Relaxed structures: SnO2

One point defect at a time was put into SnO2: O vacancy; Sn vacancy; Sn interstitial. The perfect cell has 48 atoms. Its lattice was held, and the atoms relaxed.

A neutral O vacancy in SnO2 (Pbcn), 48-atom cell, relaxed in r2SCAN:
47
Lattice="-4.7321 -5.7434 -5.238 4.7321 5.7434 -5.238 4.7321 -5.7434 -5.238" pbc="T T T"
O 3.642 -6.35 -12.688
O 3.482 -3.472 -12.688
Sn 4.72 -4.793 -11.761
Sn 2.363 -1.915 -11.798
Sn 7.102 -1.925 -11.774
Sn 2.407 -7.664 -11.745
O 1.317 -9.241 -10.87
O 1.088 -6.361 -10.885
O 1.276 -3.472 -10.891
O 6.01 -3.479 -10.893
O 1.102 -0.604 -10.879
O 5.825 -0.614 -10.879
O 3.611 -5.102 -10.072
O 3.454 -2.222 -10.061
Sn -0.006 -6.682 -9.172
Sn 2.366 -3.795 -9.164
Sn -0.015 -0.955 -9.176
Sn 4.755 -0.951 -9.15
O 1.346 -7.969 -8.323
O 1.096 -5.121 -8.275
O 1.272 -2.246 -8.268
O 5.839 0.616 -8.264
O 6.025 -2.258 -8.228
O 1.072 0.597 -8.249
O 3.644 -0.599 -7.45
O 3.462 2.258 -7.464
O -1.071 -6.359 -7.44
O 3.631 -6.373 -7.431
O -1.269 -3.5 -7.426
O 3.446 -3.48 -7.433
Sn 0.025 -4.801 -6.554
Sn 4.74 -4.813 -6.588
Sn 2.363 -1.903 -6.545
Sn 4.745 0.956 -6.547
O 1.086 -0.604 -5.658
O 1.244 -3.455 -5.632
O -1.053 -5.075 -4.81
O 3.656 -5.113 -4.838
O 3.464 -2.25 -4.834
O 3.646 0.628 -4.827
O 3.442 3.475 -4.811
Sn -0.148 -1.102 -4.013
Sn -2.405 -3.886 -3.895
Sn 2.378 -3.81 -3.928
Sn 2.336 1.895 -3.91
O 1.045 0.574 -3.075
O 1.288 -2.26 -3.036

A neutral O vacancy in SnO2 (Pbcn), 48-atom cell, relaxed in PBEsol:
47
Lattice="-4.743 -5.7511 -5.2482 4.743 5.7511 -5.2482 4.743 -5.7511 -5.2482" pbc="T T T"
O 3.647 -6.352 -12.718
O 3.501 -3.463 -12.72
Sn 2.401 -7.666 -11.781
Sn 4.727 -4.795 -11.783
Sn 2.372 -1.912 -11.817
Sn 7.118 -1.92 -11.799
O 1.319 -9.241 -10.885
O 1.092 -6.359 -10.903
O 1.275 -3.466 -10.905
O 6.021 -3.475 -10.912
O 1.114 -0.59 -10.891
O 5.844 -0.602 -10.896
O 3.608 -5.13 -10.097
O 3.469 -2.24 -10.084
Sn -0.007 -6.699 -9.19
Sn 2.371 -3.809 -9.181
Sn -0.015 -0.967 -9.196
Sn 4.765 -0.957 -9.17
O 1.357 -7.983 -8.344
O 1.103 -5.141 -8.287
O 1.268 -2.264 -8.277
O 1.078 0.58 -8.256
O 5.861 0.602 -8.272
O 6.028 -2.276 -8.244
O -1.079 -6.355 -7.461
O 3.645 -0.585 -7.473
O 3.482 2.279 -7.494
O 3.637 -6.368 -7.449
O -1.271 -3.493 -7.448
O 3.454 -3.475 -7.449
Sn 0.026 -4.798 -6.569
Sn 4.751 -4.811 -6.596
Sn 2.367 -1.897 -6.559
Sn 4.756 0.967 -6.561
O 1.092 -0.593 -5.661
O 1.229 -3.439 -5.63
O 3.66 -5.132 -4.85
O 3.477 -2.267 -4.851
O -1.056 -5.09 -4.825
O 3.648 0.615 -4.845
O 3.454 3.465 -4.829
Sn -0.132 -1.102 -4.01
Sn -2.414 -3.908 -3.9
Sn 2.383 -3.823 -3.935
Sn 2.341 1.889 -3.921
O 1.049 0.563 -3.077
O 1.292 -2.276 -3.031

A neutral Sn vacancy in SnO2 (Pbcn), 48-atom cell, spin-polarized, relaxed in r2SCAN:
{"group": "C2", "cell": {"a": 14.118, "b": 11.487, "c": 9.464, "beta": 132.1}, "sites": [["O", "4c", 0.0758, 0.4333, 0.9695], ["O", "4c", 0.0809, 0.1803, 0.4417], ["O", "4c", 0.0825, 0.6815, 0.9465], ["O", "4c", 0.0849, 0.6774, 0.4512], ["O", "4c", 0.0849, 0.928, 0.4713], ["O", "4c", 0.0851, 0.4289, 0.4716], ["O", "4c", 0.0862, 0.9309, 0.9704], ["O", "4c", 0.0876, 0.1776, 0.9533], ["O", "4c", 0.1627, 0.3217, 0.7807], ["O", "4c", 0.1633, 0.0712, 0.2965], ["O", "4c", 0.165, 0.569, 0.8026], ["O", "4c", 0.1652, 0.8203, 0.2763], ["O", "4c", 0.167, 0.0683, 0.7975], ["O", "4c", 0.167, 0.5733, 0.3032], ["O", "4c", 0.1684, 0.3301, 0.3022], ["O", "4c", 0.1685, 0.8178, 0.7813], ["Sn", "2a", 0, 0.7947, 0], ["Sn", "2b", 0, 0.2921, 0.5], ["Sn", "2b", 0, 0.7924, 0.5], ["Sn", "4c", 0.0002, 0.0403, 0.7463], ["Sn", "4c", 0.0026, 0.5426, 0.2508], ["Sn", "4c", 0.2432, 0.4519, 0.2457], ["Sn", "4c", 0.2474, 0.7053, 0.002], ["Sn", "4c", 0.2497, 0.4572, 0.7494], ["Sn", "4c", 0.2497, 0.2075, 0.4985]]}

A neutral Sn vacancy in SnO2 (Pbcn), 48-atom cell, spin-polarized, relaxed in PBEsol:
{"group": "C2", "cell": {"a": 14.148, "b": 11.502, "c": 9.486, "beta": 132.11}, "sites": [["O", "4c", 0.0754, 0.4318, 0.9709], ["O", "4c", 0.0837, 0.1789, 0.4472], ["O", "4c", 0.0847, 0.6805, 0.9484], ["O", "4c", 0.0847, 0.9279, 0.469], ["O", "4c", 0.0849, 0.6769, 0.4518], ["O", "4c", 0.0858, 0.4282, 0.4714], ["O", "4c", 0.0865, 0.928, 0.9697], ["O", "4c", 0.0887, 0.1744, 0.9525], ["O", "4c", 0.1619, 0.3233, 0.7802], ["O", "4c", 0.1639, 0.5693, 0.8007], ["O", "4c", 0.1642, 0.0719, 0.2982], ["O", "4c", 0.1646, 0.821, 0.2763], ["O", "4c", 0.1651, 0.5746, 0.3008], ["O", "4c", 0.1657, 0.3331, 0.303], ["O", "4c", 0.1668, 0.0688, 0.7945], ["O", "4c", 0.169, 0.8183, 0.7801], ["Sn", "2a", 0, 0.7928, 0], ["Sn", "2b", 0, 0.2915, 0.5], ["Sn", "2b", 0, 0.7927, 0.5], ["Sn", "4c", 0.0013, 0.5421, 0.2493], ["Sn", "4c", 0.0018, 0.042, 0.7497], ["Sn", "4c", 0.2438, 0.453, 0.2473], ["Sn", "4c", 0.2495, 0.9578, 0.2489], ["Sn", "4c", 0.2495, 0.7083, 0.501], ["Sn", "4c", 0.2496, 0.2056, 0.9973]]}
